Relaxed structures: MnNi3

In MnNi3, one Mn atom in 8 was replaced by Cr, Fe or Co. All runs used one cell of 32 atoms, in which the atoms and the lattice relaxed.

Cr substituting for Mn in MnNi3 (Pm-3m), 1 in 8, spin-polarized, relaxed in PBE (Quantum ESPRESSO):
{"group": "Pm-3m", "cell": {"a": 7.123}, "sites": [["Cr", "1a", 0, 0, 0], ["Mn", "1b", 0.5, 0.5, 0.5], ["Mn", "3c", 0, 0.5, 0.5], ["Mn", "3d", 0, 0, 0.5], ["Ni", "12i", 0, 0.2479, 0.2479], ["Ni", "12j", 0.2496, 0.2496, 0.5]]}

Fe substituting for Mn in MnNi3 (Pm-3m), 1 in 8, spin-polarized, relaxed in PBE (Quantum ESPRESSO):
{"group": "Pm-3m", "cell": {"a": 7.131}, "sites": [["Fe", "1a", 0, 0, 0], ["Mn", "1b", 0.5, 0.5, 0.5], ["Mn", "3c", 0, 0.5, 0.5], ["Mn", "3d", 0, 0, 0.5], ["Ni", "12i", 0, 0.2484, 0.2484], ["Ni", "12j", 0.2496, 0.2496, 0.5]]}

Co substituting for Mn in MnNi3 (Pm-3m), 1 in 8, spin-polarized, relaxed in PBE (Quantum ESPRESSO):
{"group": "Pm-3m", "cell": {"a": 7.131}, "sites": [["Co", "1a", 0, 0, 0], ["Mn", "1b", 0.5, 0.5, 0.5], ["Mn", "3c", 0, 0.5, 0.5], ["Mn", "3d", 0, 0, 0.5], ["Ni", "12i", 0, 0.247, 0.247], ["Ni", "12j", 0.2494, 0.2494, 0.5]]}
